Computed properties of Cd2PdPtH8 (C2/m)

This crystal was built from CaPtH4 (Immm) by replacing 50% of the Pt by Pd in an ordered pattern, then replacing Ca by Cd.

Method
We optimised the atoms and lattice with plane-wave r2SCAN in our DFT code, keeping the symmetry. For comparison we relaxed it with the hybrid HSE06 (our DFT code), PBEsol (our DFT code) and the machine-learned potential PET-MAD-S 1.6.

Computing times, on virtual CPUs of a shared AMD EPYC server
Method | k-points | One run
r2SCAN (our DFT code) | 7×7×7 | 1.7 min on 1 CPU
r2SCAN (VASP) | 7×7×7 | not given
PBEsol (our DFT code) | 7×7×7 | 47 s on 1 CPU
r2SCAN+SOC (our DFT code) | 7×7×7 | 89 s on 2 CPUs
HSE06 (our DFT code) | 7×7×7 | 65 s on 6 CPUs
HSE12+SOC (our DFT code) | 7×7×7 | 4.9 min on 16 CPUs
PET-MAD-S 1.6 | n/a | under 1 s on 1 CPU
One run is the wall time to compute the 12-atom cell from scratch, at fixed geometry with those k-points, plus any analysis of its bands, orbitals and charges, which differs between methods.

An atom moved by 1.0 Å as the cell relaxed, so its bonds may not be those that it was built with. The cell's proportions changed by 60% as it relaxed. A machine-learned potential finds that this structure, once disturbed, distorts and gains at least 37 meV per atom. HSE06 tends to make a metal's bands too wide and its moments too large, so a GGA is often nearer to measurement. The density of states is a broadened average over interpolated bands, and can be 20% or more from the value at the Fermi level itself.

Structure
data_Cd2PdPtH8
_symmetry_space_group_name_H-M 'C2/m'
_symmetry_Int_Tables_number 12
_cell_length_a 8.992
_cell_length_b 4.666
_cell_length_c 6.006
_cell_angle_alpha 90
_cell_angle_beta 108.01
_cell_angle_gamma 90
loop_
_atom_site_label
_atom_site_fract_x
_atom_site_fract_y
_atom_site_fract_z
H1 0.1364 0.2555 0.5835
H2 0.1449 0.2764 0.0266
Cd1 0.1261 0 0.2858
Pd1 0 0.5 0.5
Pt1 0 0.5 0

Properties
Property | r2SCAN | HSE06 | PBEsol | PET-MAD-S 1.6
Formation energy (eV/atom) | 0.051 | 0.030 | 0.035 | 0.059
Volume per atom (Å³) | 9.98 | 10.09 | 9.47 | 10.14
Density of states within 0.4 eV of E_F (states/eV per atom) | 0.05 | 0.05 | 0.06 | n/a
Highest phonon at Γ (cm⁻¹) | n/a | 2122 | 2018 | 2145

It has no band gap in r2SCAN. It has none in HSE06 or HSE12+SOC either.

Stability
At 0 K, PBEsol finds it unstable, with imaginary vibration at the zone centre (down to 105i cm⁻¹). In r2SCAN it is unstable against its elements.